Relaxed structures: Pb2FeTaO6

A uniaxial stress strained Pb2FeTaO6 along [111]. Positive strain is tensile. The atoms and the rest of the lattice relaxed, so that the only stress is the imposed one.

Pb2FeTaO6 (Fm-3m), spin-polarized, relaxed in PBEsol (VASP) (doubtful):
{"group": "Fm-3m", "cell": {"a": 7.803}, "sites": [["Fe", "4b", 0, 0, 0.5], ["O", "24e", 0, 0, 0.2549], ["Pb", "8c", 0.25, 0.25, 0.25], ["Ta", "4a", 0, 0, 0]]}

Pb2FeTaO6 (Fm-3m), +1% uniaxial strain along [111], spin-polarized, not the ground state, relaxed in r2SCAN (our DFT code):
{"group": "R-3m", "cell": {"a": 5.641, "c": 13.999}, "sites": [["Fe", "3b", 0, 0, 0.5], ["O", "18h", 0.0024, 0.5012, 0.7491], ["Pb", "6c", 0, 0, 0.2499], ["Ta", "3a", 0, 0, 0]]}

Pb2FeTaO6 (Fm-3m), +1% uniaxial strain along [111], spin-polarized, not the ground state, relaxed in PBEsol (VASP) (doubtful: the cells may be in different spin or electronic states, so their differences needn't come from the stated change):
{"group": "R-3m", "cell": {"a": 5.625, "c": 13.955}, "sites": [["Fe", "3b", 0, 0, 0.5], ["O", "18h", 0.0016, 0.5008, 0.7493], ["Pb", "6c", 0, 0, 0.2497], ["Ta", "3a", 0, 0, 0]]}

Pb2FeTaO6 (Fm-3m), +2% uniaxial strain along [111], spin-polarized, not the ground state, relaxed in r2SCAN (our DFT code):
{"group": "R-3m", "cell": {"a": 5.625, "c": 14.137}, "sites": [["Fe", "3b", 0, 0, 0.5], ["O", "18h", 0.0021, 0.501, 0.7488], ["Pb", "6c", 0, 0, 0.25], ["Ta", "3a", 0, 0, 0]]}

Pb2FeTaO6 (Fm-3m), +2% uniaxial strain along [111], spin-polarized, not the ground state, relaxed in PBEsol (VASP) (doubtful: the cells may be in different spin or electronic states, so their differences needn't come from the stated change):
{"group": "R-3m", "cell": {"a": 5.608, "c": 14.093}, "sites": [["Fe", "3b", 0, 0, 0.5], ["O", "18h", 0.0014, 0.5007, 0.7491], ["Pb", "6c", 0, 0, 0.2494], ["Ta", "3a", 0, 0, 0]]}

Pb2FeTaO6 (Fm-3m), +3% uniaxial strain along [111], spin-polarized, not the ground state, relaxed in r2SCAN (our DFT code):
{"group": "R-3m", "cell": {"a": 5.61, "c": 14.276}, "sites": [["Fe", "3b", 0, 0, 0.5], ["O", "18h", 0.0018, 0.5009, 0.7485], ["Pb", "6c", 0, 0, 0.2501], ["Ta", "3a", 0, 0, 0]]}

Pb2FeTaO6 (Fm-3m), +3% uniaxial strain along [111], spin-polarized, not the ground state, relaxed in PBEsol (VASP) (doubtful: the cells may be in different spin or electronic states, so their differences needn't come from the stated change):
{"group": "R-3m", "cell": {"a": 5.592, "c": 14.231}, "sites": [["Fe", "3b", 0, 0, 0.5], ["O", "18h", 0.0011, 0.5006, 0.7489], ["Pb", "6c", 0, 0, 0.2494], ["Ta", "3a", 0, 0, 0]]}

Pb2FeTaO6 (Fm-3m), +3% uniaxial strain along [111], other dimensions held, spin-polarized, not the ground state, relaxed in r2SCAN (our DFT code):
{"group": "R-3m", "cell": {"a": 5.658, "c": 14.276}, "sites": [["Fe", "3b", 0, 0, 0.5], ["O", "18h", 0.002, 0.501, 0.7482], ["Pb", "6c", 0, 0, 0.2517], ["Ta", "3a", 0, 0, 0]]}

Pb2FeTaO6 (Fm-3m), +3% uniaxial strain along [111], other dimensions held, spin-polarized, not the ground state, relaxed in PBEsol (VASP) (doubtful: the cells may be in different spin or electronic states, so their differences needn't come from the stated change):
{"group": "R-3m", "cell": {"a": 5.641, "c": 14.231}, "sites": [["Fe", "3b", 0, 0, 0.5], ["O", "18h", 0.0017, 0.5009, 0.7487], ["Pb", "6c", 0, 0, 0.2502], ["Ta", "3a", 0, 0, 0]]}
